Mg2CdZnO4 (I-42m)

Mg2CdZnO4 was built from Mg2CdZnS4 (I-42m) by replacing S by O.

How was it computed?
We optimised the atoms and lattice with plane-wave r2SCAN in our DFT code, keeping the symmetry. For comparison we relaxed it with the hybrid HSE06 (our DFT code).

Computing times, on virtual CPUs of a shared AMD EPYC server
Method | k-points | One run
r2SCAN (our DFT code) | 8×8×8 | 68 s on 1 CPU
r2SCAN+rVV10 (VASP) | 8×8×8 | not given
TASK (GPAW) | 8×8×8 | not given
HSE06 (our DFT code) | 3×3×3 | 43 s on 1 CPU
LC-ωPBE (VASP) | 3×3×3 | not given
One run is the wall time to compute the 8-atom cell from scratch, at fixed geometry with those k-points, plus any analysis of its bands, orbitals and charges, which differs between methods. Semilocal runs correct the energies, forces and stresses of HSE06 (our DFT code) and LC-ωPBE (VASP) for a coarse k-mesh, and a single run's time leaves them out.

For the thermal conductivity, force constants were fitted to randomly displaced supercells, with k-meshes of their own, for the phonons' Boltzmann equation with three-phonon, four-phonon and isotope scattering. The crystal is perfect, ordered and at its 0 K volume, and conduction and scattering by electrons are left out. With r2SCAN or PBEsol, half of about 90 measured crystals came within a fifth and nine in ten within a factor of 2, not counting the softest and most anharmonic, for which no value is given. A random alloy can conduct several times less than an ordered one, and tens of times less if its masses differ widely. A learned potential lacks long-range dipole forces, and is typically 10 to 25% from DFT. The HSE06 k-mesh is coarse, which can put its gap about 0.05 eV off.

Where are the atoms?
The crystal is tetragonal (I-42m). Its primitive cell in extended XYZ format, in Å:
8
Lattice="-2.3541 2.3541 4.6197 2.3541 -2.3541 4.6197 2.3541 2.3541 -4.6197" pbc="T T T"
Mg 2.354 0 2.31
Mg 0 2.354 2.31
O 1.085 -1.085 3.371
O 1.269 1.269 1.248
O -1.085 1.085 3.371
O 1.085 1.085 5.868
Zn 0 0 4.62
Cd 0 0 0

What does the calculation predict?
Property | r2SCAN | HSE06
Band gap (eV) | 1.91 | 3.00
Formation energy (eV/atom) | −2.109 | −1.971
Volume per atom (Å³) | 12.80 | 12.84
Mean lattice thermal conductivity at 300 K (W/(m K)) | 21.94 | n/a

In r2SCAN the gap is direct; the valence edge is mainly O p; the conduction edge is mainly Mg s, O s and Cd s. LC-ωPBE typically makes a semiconductor's gap 4.5 eV too wide. The hybrid LC-ωPBE in the program VASP disagrees on the band gap, giving 8.31 eV.

What is known of its stability?
At 0 K, r2SCAN finds no imaginary vibration at the zone centre.